Relaxed structures: LiTaO3

The amount of Ga in LiTaO3 was varied, by putting it in place of one Ta atom in cells of 40 and 20 atoms. In each cell the atoms and the lattice relaxed.

Ga substituting for Ta in LiTaO3 (R3c), 12.5% Ga, spin-polarized, relaxed in HSE06 (our DFT code):
{"group": "R3", "cell": {"a": 10.232, "c": 13.875}, "sites": [["Ga", "3a", 0, 0, 0.2056], ["Li", "3a", 0, 0, 0.0048], ["Li", "3a", 0, 0, 0.4988], ["Li", "9b", 0.001, 0.4981, 0.5013], ["Li", "9b", 0.0039, 0.4995, 0.0023], ["O", "9b", 0.0006, 0.688, 0.4568], ["O", "9b", 0.0019, 0.3119, 0.9557], ["O", "9b", 0.0073, 0.191, 0.4555], ["O", "9b", 0.011, 0.8101, 0.9537], ["O", "9b", 0.0141, 0.1603, 0.1198], ["O", "9b", 0.0166, 0.856, 0.6228], ["O", "9b", 0.1622, 0.1429, 0.2909], ["O", "9b", 0.1721, 0.0263, 0.7898], ["Ta", "3a", 0, 0, 0.72], ["Ta", "9b", 0.0029, 0.5035, 0.2189], ["Ta", "9b", 0.0042, 0.4985, 0.7215]]}

Ga substituting for Ta in LiTaO3 (R3c), 12.5% Ga, spin-polarized, relaxed in PBEsol (our DFT code):
{"group": "R3", "cell": {"a": 10.238, "c": 13.843}, "sites": [["Ga", "3a", 0, 0, 0.2083], ["Li", "3a", 0, 0, 0.0089], ["Li", "3a", 0, 0, 0.5021], ["Li", "9b", 0.0049, 0.5023, 0.0006], ["Li", "9b", 0.1665, 0.3357, 0.8352], ["O", "9b", 0.0011, 0.3123, 0.9565], ["O", "9b", 0.0028, 0.6886, 0.456], ["O", "9b", 0.0069, 0.1892, 0.4559], ["O", "9b", 0.0104, 0.8109, 0.9536], ["O", "9b", 0.0156, 0.1605, 0.12], ["O", "9b", 0.0159, 0.8559, 0.6228], ["O", "9b", 0.1674, 0.1433, 0.2899], ["O", "9b", 0.1721, 0.0245, 0.7902], ["Ta", "3a", 0, 0, 0.7202], ["Ta", "9b", 0.0022, 0.4985, 0.7204], ["Ta", "9b", 0.0032, 0.5031, 0.2181]]}

Ga substituting for Ta in LiTaO3 (R3c), 12.5% Ga, spin-polarized, relaxed in r2SCAN (our DFT code):
{"group": "R3", "cell": {"a": 10.229, "c": 13.874}, "sites": [["Ga", "3a", 0, 0, 0.2066], ["Li", "3a", 0, 0, 0.006], ["Li", "3a", 0, 0, 0.5008], ["Li", "9b", 0.0041, 0.5004, 0.0023], ["Li", "9b", 0.1646, 0.3336, 0.8357], ["O", "9b", 0.0013, 0.6871, 0.4564], ["O", "9b", 0.0016, 0.3128, 0.9557], ["O", "9b", 0.0074, 0.1895, 0.4551], ["O", "9b", 0.0109, 0.8116, 0.9534], ["O", "9b", 0.0139, 0.1602, 0.1199], ["O", "9b", 0.0153, 0.8551, 0.6224], ["O", "9b", 0.1642, 0.1438, 0.2901], ["O", "9b", 0.1722, 0.0249, 0.7896], ["Ta", "3a", 0, 0, 0.7204], ["Ta", "9b", 0.003, 0.5034, 0.2189], ["Ta", "9b", 0.0036, 0.4986, 0.7214]]}

Ga substituting for Ta in LiTaO3 (R3c), 12.5% Ga, spin-polarized, relaxed in BEEF-vdW (VASP):
{"group": "R3", "cell": {"a": 10.325, "c": 14.047}, "sites": [["Ga", "3a", 0, 0, 0.2083], ["Li", "3a", 0, 0, 0.0088], ["Li", "3a", 0, 0, 0.4999], ["Li", "9b", 0.002, 0.5001, 0.0001], ["Li", "9b", 0.1658, 0.3337, 0.8337], ["O", "9b", 0.0007, 0.6862, 0.4569], ["O", "9b", 0.0012, 0.3133, 0.9558], ["O", "9b", 0.0064, 0.1887, 0.4556], ["O", "9b", 0.0092, 0.8123, 0.954], ["O", "9b", 0.0135, 0.1609, 0.1196], ["O", "9b", 0.0158, 0.8548, 0.6226], ["O", "9b", 0.1665, 0.1467, 0.2901], ["O", "9b", 0.1716, 0.0239, 0.7896], ["Ta", "3a", 0, 0, 0.7212], ["Ta", "9b", 0.0027, 0.5028, 0.2197], ["Ta", "9b", 0.0028, 0.4987, 0.7218]]}

Ga substituting for Ta in LiTaO3 (R3c), 12.5% Ga, spin-polarized, relaxed in r2SCAN+D3(BJ)-ATM (our DFT code):
{"group": "R3", "cell": {"a": 10.199, "c": 13.847}, "sites": [["Ga", "3a", 0, 0, 0.2066], ["Li", "3a", 0, 0, 0.006], ["Li", "3a", 0, 0, 0.5012], ["Li", "9b", 0.0041, 0.5004, 0.0025], ["Li", "9b", 0.1648, 0.3339, 0.836], ["O", "9b", 0.0015, 0.6863, 0.4563], ["O", "9b", 0.0018, 0.3138, 0.9557], ["O", "9b", 0.0076, 0.1888, 0.4551], ["O", "9b", 0.0111, 0.8126, 0.9534], ["O", "9b", 0.0129, 0.1599, 0.12], ["O", "9b", 0.0144, 0.8544, 0.6224], ["O", "9b", 0.1643, 0.1445, 0.29], ["O", "9b", 0.1725, 0.0241, 0.7896], ["Ta", "3a", 0, 0, 0.7202], ["Ta", "9b", 0.003, 0.5033, 0.2187], ["Ta", "9b", 0.0037, 0.4985, 0.7213]]}

Ga substituting for Ta in LiTaO3 (R3c), 25% Ga, spin-polarized, relaxed in HSE06 (our DFT code):
20
Lattice="-5.1001 0 0 -2.55 -4.4168 0 -2.55 -1.4723 9.3176" pbc="T T T"
Li -7.65 -4.417 0.086
O -5.645 -4.475 0.595
O -3.502 -2.651 0.595
O -6.153 -1.708 0.595
Ga -5.1 -2.945 1.808
Li -2.55 -1.472 2.559
O -4.186 -4.228 2.95
O -6.668 -3.095 2.95
O -4.446 -1.511 2.95
Ta -7.65 -4.417 3.863
Li -5.1 -2.945 4.576
O -6.094 -4.578 5.273
O -3.188 -2.989 5.273
O -6.018 -1.267 5.273
Ta -2.55 -1.472 6.205
Li -7.65 -4.417 6.848
O -4.437 -4.474 7.591
O -6.757 -2.754 7.591
O -4.107 -1.605 7.591
Ta -5.1 -2.945 8.477

Ga substituting for Ta in LiTaO3 (R3c), 25% Ga, spin-polarized, relaxed in PBEsol (our DFT code):
20
Lattice="-5.0917 0 0 -2.5459 -4.4095 0 -2.5459 -1.4698 9.2833" pbc="T T T"
O -5.633 -4.459 0.62
O -3.505 -2.649 0.62
O -6.137 -1.711 0.62
Ga -5.092 -2.94 1.772
Li -2.546 -1.47 2.344
O -4.19 -4.224 2.95
O -6.655 -3.078 2.95
O -4.43 -1.516 2.95
Ta -7.638 -4.41 3.859
Li -5.092 -2.94 4.554
O -6.086 -4.558 5.27
O -3.193 -2.991 5.27
O -5.996 -1.269 5.27
Ta -2.546 -1.47 6.201
Li -7.638 -4.41 6.858
O -4.431 -4.471 7.586
O -6.748 -2.747 7.586
O -4.096 -1.602 7.586
Ta -5.092 -2.94 8.507
Li -2.546 -1.47 9.247

Ga substituting for Ta in LiTaO3 (R3c), 25% Ga, spin-polarized, relaxed in r2SCAN (our DFT code):
20
Lattice="-5.0927 0 0 -2.5463 -4.4104 0 -2.5463 -1.4701 9.3087" pbc="T T T"
Li -7.639 -4.41 0.037
O -5.637 -4.455 0.608
O -3.509 -2.655 0.608
O -6.132 -1.711 0.608
Ga -5.093 -2.94 1.796
Li -2.546 -1.47 2.466
O -4.189 -4.229 2.951
O -6.661 -3.079 2.951
O -4.429 -1.513 2.951
Ta -7.639 -4.41 3.857
Li -5.093 -2.94 4.562
O -6.082 -4.558 5.278
O -3.197 -2.988 5.278
O -5.999 -1.275 5.278
Ta -2.546 -1.47 6.201
Li -7.639 -4.41 6.85
O -4.421 -4.47 7.599
O -6.753 -2.757 7.599
O -4.104 -1.594 7.599
Ta -5.093 -2.94 8.49

Ga substituting for Ta in LiTaO3 (R3c), 25% Ga, spin-polarized, relaxed in BEEF-vdW (VASP):
20
Lattice="-5.1374 0 0 -2.5687 -4.4491 0 -2.5687 -1.483 9.4381" pbc="T T T"
O -5.716 -4.495 0.625
O -3.524 -2.703 0.625
O -6.172 -1.701 0.625
Ga -5.137 -2.966 1.82
Li -2.569 -1.483 2.415
O -4.227 -4.282 3.003
O -6.732 -3.097 3.003
O -4.453 -1.52 3.003
Ta -7.706 -4.449 3.908
Li -5.137 -2.966 4.671
O -6.129 -4.594 5.36
O -3.232 -3.011 5.36
O -6.052 -1.293 5.36
Ta -2.569 -1.483 6.284
Li -7.706 -4.449 6.958
O -4.46 -4.501 7.709
O -6.805 -2.785 7.709
O -4.147 -1.612 7.709
Ta -5.137 -2.966 8.621
Li -2.569 -1.483 9.396

Ga substituting for Ta in LiTaO3 (R3c), 25% Ga, spin-polarized, relaxed in r2SCAN+D3(BJ)-ATM (our DFT code):
20
Lattice="-5.0781 0 0 -2.5391 -4.3978 0 -2.5391 -1.4659 9.2879" pbc="T T T"
Li -7.617 -4.398 0.038
O -5.629 -4.443 0.607
O -3.494 -2.654 0.607
O -6.111 -1.699 0.607
Ga -5.078 -2.932 1.791
Li -2.539 -1.466 2.452
O -4.182 -4.222 2.944
O -6.644 -3.063 2.944
O -4.409 -1.51 2.944
Ta -7.617 -4.398 3.85
Li -5.078 -2.932 4.548
O -6.062 -4.537 5.267
O -3.196 -2.981 5.267
O -5.976 -1.277 5.267
Ta -2.539 -1.466 6.19
Li -7.617 -4.398 6.833
O -4.399 -4.46 7.584
O -6.741 -2.756 7.584
O -4.094 -1.58 7.584
Ta -5.078 -2.932 8.473
